Crystal record: TaZrW2C3 (R3m)

TaZrW2C3 was derived from TaNbW2C3 (R3m; itself made from Ta4C3 by substitution) by replacing Nb by Zr.

Method
Structure relaxed by r2SCAN in the program VASP. Relaxed separately: the machine-learned potential PET-OMat-S.

Computing times, on virtual CPUs of a shared AMD EPYC server
Method | k-points | One run
r2SCAN (VASP) | 14×14×14 | 3.5 min on 8 CPUs
v2-sregTM (VASP) | 14×14×14 | 3.6 min on 6 CPUs
PET-OMat-S | n/a | under 1 s on 1 CPU
One run is the wall time to compute the 7-atom cell from scratch, at fixed geometry with those k-points, plus any analysis of its bands, orbitals and charges, which differs between methods.

The formation energy's elemental references include diamond-cubic C. The density of states is a broadened average over interpolated bands, and can be 20% or more from the value at the Fermi level itself.

Structure
data_TaZrW2C3
_symmetry_space_group_name_H-M 'R3m'
_symmetry_Int_Tables_number 160
_cell_length_a 3.114
_cell_length_b 3.114
_cell_length_c 30.751
_cell_angle_alpha 90
_cell_angle_beta 90
_cell_angle_gamma 120
loop_
_atom_site_label
_atom_site_fract_x
_atom_site_fract_y
_atom_site_fract_z
C1 0 0 0.4991
C2 0 0 0.9958
C3 0 0 0.0853
Zr1 0 0 0.2103
Ta1 0 0 0.374
W1 0 0 0.6268
W2 0 0 0.7937

Stability
At 0 K, PET-OMat-S finds it unstable, with imaginary vibration in a supercell of 28 atoms (down to 47i cm⁻¹).

Properties
Method | Formation energy (eV/atom) | Volume per atom (Å³) | Bulk modulus (GPa) | Density of states at E_F (states/eV per atom)
r2SCAN | −0.280 | 12.29 | n/a | 0.40
PET-OMat-S | −0.249 | 12.40 | 257 | n/a

It has no band gap in r2SCAN.